Relaxed structures: YPt2B

In YPt2B, one Pt atom in 18 was replaced by Co, Pd or Ir. All runs used one cell of 36 atoms, in which the atoms and the lattice relaxed.

Co substituting for Pt in YPt2B (P3212), 1 in 18, relaxed in r2SCAN:
36
Lattice="-7.9988 4.5961 -0.0172 -7.9988 -4.5961 -0.0172 -2.6492 -4.5961 7.8758" pbc="T T T"
Co -7.999 -3.242 -0.017
Pt -5.357 -1.416 0
Y -7.999 -0.023 -0.017
Y -2.66 0.016 0.006
Pt -10.663 1.39 -0.013
Pt -7.999 3.296 -0.017
B -9.186 -2.317 1.19
B -3.995 -2.293 1.313
B -6.68 2.311 1.269
Pt -9.19 -3.898 2.576
Y -11.987 -2.295 2.59
Y -6.672 -2.3 2.581
Pt -14.769 -0.689 2.582
Pt -9.431 -0.734 2.582
Pt -4.116 -0.691 2.634
Pt -11.856 0.693 2.607
Pt -6.551 0.716 2.606
Y -9.321 2.295 2.617
B -10.638 -4.591 3.919
B -5.324 -4.594 3.929
B -8.008 0.005 3.922
Pt -12.096 -3.88 5.235
Pt -6.791 -3.903 5.234
Y -14.659 -2.295 5.234
Y -9.325 -2.301 5.224
Pt -11.876 -0.689 5.242
Pt -6.532 -0.691 5.224
Pt -9.216 -5.33 5.259
Y -3.976 -2.3 5.277
Pt -9.456 0.698 5.266
B -6.652 -2.293 6.545
B -11.967 -2.286 6.572
B -9.461 -6.914 6.651
Pt -13.29 -6.012 7.841
Y -15.987 -4.58 7.835
Pt -7.984 -3.206 7.854

Co substituting for Pt in YPt2B (P3212), 1 in 18, relaxed in PBEsol:
36
Lattice="-7.9597 4.5726 -0.0108 -7.9597 -4.5726 -0.0108 -2.6424 -4.5726 7.7915" pbc="T T T"
Co -7.96 -3.244 -0.011
Pt -5.324 -1.395 0.001
Y -7.96 -0.024 -0.011
Y -2.643 0.018 0.008
Pt -10.611 1.368 -0.006
Pt -7.96 3.287 -0.011
B -9.146 -2.304 1.182
B -3.975 -2.283 1.302
B -6.649 2.295 1.261
Pt -9.135 -3.879 2.555
Y -11.931 -2.282 2.571
Y -6.639 -2.288 2.556
Pt -14.71 -0.68 2.565
Pt -9.395 -0.725 2.56
Pt -4.109 -0.681 2.605
Pt -11.789 0.683 2.591
Pt -6.511 0.705 2.586
Y -9.277 2.284 2.595
B -10.589 -4.566 3.881
B -5.301 -4.571 3.89
B -7.973 0.007 3.889
Pt -9.166 -5.297 5.21
Pt -12.051 -3.868 5.184
Pt -6.773 -3.889 5.179
Y -14.59 -2.282 5.188
Y -9.285 -2.289 5.175
Y -3.963 -2.288 5.225
Pt -11.812 -0.68 5.194
Pt -6.494 -0.681 5.176
Pt -9.427 0.693 5.215
B -11.913 -2.277 6.509
B -6.627 -2.283 6.479
B -9.416 -6.876 6.588
Pt -13.238 -5.967 7.769
Y -15.919 -4.555 7.762
Pt -7.951 -3.204 7.776

Co substituting for Pt in YPt2B (P3212), 1 in 18, relaxed in r2SCAN+rVV10:
36
Lattice="-7.9749 4.5819 -0.0133 -7.9749 -4.5819 -0.0133 -2.6452 -4.5819 7.8464" pbc="T T T"
Co -7.975 -3.235 -0.013
Pt -5.339 -1.409 0.002
Y -7.975 -0.022 -0.013
Y -2.651 0.017 0.008
Pt -10.631 1.379 -0.008
Pt -7.975 3.291 -0.013
B -9.157 -2.311 1.189
B -3.983 -2.288 1.31
B -6.66 2.302 1.266
Pt -9.16 -3.886 2.573
Y -11.951 -2.287 2.584
Y -6.652 -2.292 2.575
Pt -14.729 -0.685 2.578
Pt -9.407 -0.729 2.575
Pt -4.108 -0.687 2.624
Pt -11.817 0.689 2.605
Pt -6.528 0.712 2.6
Y -9.293 2.289 2.611
B -10.609 -4.576 3.909
B -5.31 -4.58 3.917
B -7.986 0.006 3.911
Pt -9.188 -5.311 5.245
Pt -12.067 -3.87 5.22
Pt -6.778 -3.893 5.214
Y -14.618 -2.287 5.223
Y -9.302 -2.293 5.209
Pt -11.841 -0.685 5.229
Pt -6.512 -0.687 5.209
Pt -9.434 0.696 5.247
Y -3.968 -2.292 5.258
B -6.637 -2.288 6.523
B -9.438 -6.893 6.63
B -11.935 -2.28 6.554
Pt -13.256 -5.991 7.817
Y -15.944 -4.565 7.812
Pt -7.964 -3.203 7.827

Pd substituting for Pt in YPt2B (P3212), 1 in 18, relaxed in r2SCAN:
36
Lattice="-7.9834 4.6129 -0.0106 -7.9834 -4.6129 -0.0106 -2.6508 -4.6129 7.9512" pbc="T T T"
Pd -7.983 -3.232 -0.011
Pt -5.351 -1.426 0.006
Y -7.983 0.009 -0.011
Y -2.663 -0.005 0
Pt -5.316 1.402 -0.003
Pt -7.983 3.179 -0.011
B -9.335 -2.311 1.327
B -3.995 -2.309 1.321
B -6.641 2.311 1.325
Pt -9.184 -3.903 2.631
Y -11.971 -2.305 2.638
Pt -14.743 -0.689 2.623
Pt -9.418 -0.694 2.638
Pt -4.1 -0.702 2.645
Pt -11.852 0.702 2.638
Y -9.306 2.312 2.637
Y -6.644 -2.301 2.654
Pt -6.531 0.709 2.651
B -10.637 -4.607 3.956
B -13.301 -0.003 3.96
B -7.981 0.006 3.974
Pt -9.2 -5.307 5.292
Pt -12.087 -3.904 5.279
Pt -6.766 -3.911 5.293
Y -14.63 -2.305 5.282
Y -9.311 -2.301 5.293
Y -3.99 -2.301 5.287
Pt -11.858 -0.689 5.296
Pt -6.534 -0.702 5.296
Pt -9.434 0.71 5.299
B -9.283 -6.924 6.603
B -11.976 -2.302 6.605
B -6.639 -2.309 6.619
Pt -13.267 -6.039 7.924
Y -15.955 -4.618 7.93
Pt -13.301 -3.211 7.933

Pd substituting for Pt in YPt2B (P3212), 1 in 18, relaxed in PBEsol:
36
Lattice="-7.9436 4.5889 -0.0083 -7.9436 -4.5889 -0.0083 -2.6397 -4.5889 7.8622" pbc="T T T"
Pd -7.944 -3.224 -0.008
Pt -5.32 -1.402 0.006
Y -7.944 0.008 -0.008
Y -2.648 -0.005 0.001
Pt -5.29 1.379 -0.003
Pt -7.944 3.181 -0.008
B -9.283 -2.3 1.31
B -3.974 -2.297 1.307
B -6.609 2.298 1.309
Pt -9.128 -3.89 2.605
Y -11.911 -2.292 2.609
Y -6.612 -2.289 2.624
Pt -14.681 -0.681 2.598
Pt -9.381 -0.686 2.609
Pt -4.091 -0.691 2.616
Pt -11.783 0.692 2.612
Pt -6.489 0.698 2.622
Y -9.261 2.3 2.61
B -10.585 -4.582 3.914
B -13.235 -0.002 3.919
B -7.942 0.007 3.931
Pt -9.146 -5.275 5.237
Pt -12.038 -3.891 5.224
Pt -6.744 -3.897 5.234
Y -14.56 -2.292 5.228
Y -9.266 -2.289 5.236
Y -3.971 -2.289 5.23
Pt -11.79 -0.681 5.239
Pt -6.492 -0.691 5.238
Pt -9.399 0.699 5.241
B -9.244 -6.889 6.536
B -11.918 -2.29 6.537
B -6.609 -2.297 6.546
Pt -13.207 -5.991 7.84
Y -15.879 -4.594 7.845
Pt -13.237 -3.209 7.848

Pd substituting for Pt in YPt2B (P3212), 1 in 18, relaxed in r2SCAN+rVV10:
36
Lattice="-7.9603 4.5994 -0.0133 -7.9603 -4.5994 -0.0133 -2.6402 -4.5994 7.9143" pbc="T T T"
Pd -7.96 -3.227 -0.013
Pt -5.334 -1.415 0.003
Y -7.96 0.009 -0.013
Y -2.654 -0.003 -0.001
Pt -5.301 1.392 -0.005
Pt -7.96 3.176 -0.013
B -9.306 -2.304 1.316
B -3.983 -2.302 1.314
B -6.622 2.305 1.316
Pt -9.152 -3.894 2.615
Y -11.936 -2.299 2.621
Y -6.624 -2.295 2.639
Pt -14.704 -0.685 2.608
Pt -9.394 -0.69 2.623
Pt -4.092 -0.697 2.632
Pt -11.812 0.697 2.62
Pt -6.507 0.704 2.635
Y -9.279 2.304 2.622
B -10.605 -4.593 3.934
B -13.261 -0.003 3.937
B -7.956 0.006 3.953
Pt -9.167 -5.289 5.264
Pt -12.054 -3.896 5.252
Pt -6.749 -3.903 5.268
Y -14.585 -2.299 5.253
Y -9.282 -2.295 5.266
Y -3.976 -2.295 5.262
Pt -11.817 -0.685 5.267
Pt -6.508 -0.697 5.268
Pt -9.409 0.705 5.273
B -9.255 -6.903 6.571
B -11.939 -2.294 6.571
B -6.617 -2.302 6.587
Pt -13.227 -6.015 7.884
Y -15.907 -4.603 7.888
Pt -13.26 -3.207 7.893

Ir substituting for Pt in YPt2B (P3212), 1 in 18, relaxed in r2SCAN:
36
Lattice="-8.0055 4.6157 0.0149 -8.0055 -4.6157 0.0149 -2.6832 -4.6157 7.9154" pbc="T T T"
Ir -8.006 -3.247 0.015
Pt -10.681 -1.398 0.025
Y -8.006 -0.021 0.015
Y -2.67 0.006 0.007
Pt -10.667 1.405 0.028
Pt -8.006 3.239 0.015
B -9.266 -2.298 1.307
B -4.002 -2.306 1.327
B -6.686 2.302 1.321
Y -6.688 -2.315 2.621
Pt -9.473 -0.708 2.649
Pt -4.127 -0.702 2.65
Pt -6.554 0.699 2.644
Pt -9.237 -3.912 2.666
Y -12.012 -2.305 2.656
Pt -14.8 -0.704 2.661
Pt -11.895 0.705 2.664
Y -9.345 2.312 2.656
B -10.682 -4.617 3.989
B -5.344 -4.611 3.965
B -8.012 -0.002 3.956
Pt -9.222 -5.324 5.296
Pt -12.14 -3.917 5.302
Pt -6.8 -3.911 5.281
Y -14.688 -2.305 5.304
Y -9.349 -2.304 5.289
Y -4 -2.315 5.309
Pt -11.9 -0.704 5.299
Pt -6.562 -0.702 5.281
Pt -9.458 0.704 5.28
B -9.428 -6.913 6.638
B -12.008 -2.313 6.624
B -6.686 -2.306 6.603
Pt -8.013 -6.013 7.92
Y -16.024 -4.609 7.938
Pt -8.027 -3.211 7.918

Ir substituting for Pt in YPt2B (P3212), 1 in 18, relaxed in PBEsol:
36
Lattice="-7.9647 4.5923 0.0169 -7.9647 -4.5923 0.0169 -2.6717 -4.5923 7.8318" pbc="T T T"
Ir -7.965 -3.246 0.017
Pt -10.624 -1.38 0.028
Y -7.965 -0.021 0.017
Y -2.655 0.005 0.007
Pt -10.613 1.383 0.028
Pt -7.965 3.227 0.017
B -9.223 -2.285 1.297
B -3.982 -2.296 1.311
B -6.651 2.29 1.312
Pt -9.177 -3.895 2.639
Y -11.951 -2.293 2.632
Y -6.653 -2.302 2.595
Pt -14.737 -0.692 2.635
Pt -9.434 -0.696 2.624
Pt -4.116 -0.692 2.619
Pt -11.824 0.696 2.639
Pt -6.51 0.69 2.621
Y -9.297 2.301 2.63
B -10.628 -4.592 3.946
B -5.318 -4.587 3.924
B -7.973 0 3.919
Pt -9.167 -5.289 5.242
Pt -12.091 -3.903 5.244
Pt -6.777 -3.896 5.226
Y -9.304 -2.292 5.235
Pt -11.829 -0.692 5.247
Pt -6.521 -0.692 5.229
Pt -9.424 0.697 5.227
Y -14.615 -2.293 5.25
Y -3.983 -2.302 5.253
B -6.655 -2.296 6.537
B -9.378 -6.878 6.568
B -11.951 -2.303 6.553
Pt -7.977 -5.972 7.837
Pt -7.988 -3.209 7.838
Y -15.946 -4.587 7.858

Ir substituting for Pt in YPt2B (P3212), 1 in 18, relaxed in r2SCAN+rVV10:
36
Lattice="-7.9824 4.6022 0.0179 -7.9824 -4.6022 0.0179 -2.6785 -4.6022 7.8837" pbc="T T T"
Ir -7.982 -3.244 0.018
Pt -10.65 -1.391 0.029
Y -7.982 -0.021 0.018
Y -2.663 0.006 0.008
Pt -10.636 1.395 0.031
Pt -7.982 3.23 0.018
B -9.24 -2.292 1.306
B -3.991 -2.301 1.323
B -6.666 2.294 1.32
Y -6.668 -2.307 2.614
Pt -9.449 -0.702 2.64
Pt -4.119 -0.696 2.638
Pt -6.531 0.695 2.638
Y -9.318 2.306 2.649
Pt -9.206 -3.902 2.66
Y -11.977 -2.297 2.65
Pt -14.762 -0.698 2.653
Pt -11.856 0.701 2.659
B -7.99 -0.001 3.943
B -10.653 -4.603 3.977
B -5.33 -4.596 3.951
Pt -9.194 -5.305 5.28
Pt -12.113 -3.907 5.282
Pt -6.787 -3.901 5.26
Y -14.648 -2.297 5.287
Y -9.325 -2.296 5.271
Y -3.993 -2.307 5.288
Pt -11.864 -0.698 5.284
Pt -6.542 -0.696 5.264
Pt -9.438 0.7 5.259
B -9.403 -6.895 6.614
B -11.977 -2.308 6.6
B -6.67 -2.301 6.579
Pt -7.993 -5.993 7.89
Y -15.981 -4.596 7.912
Pt -8.007 -3.207 7.888
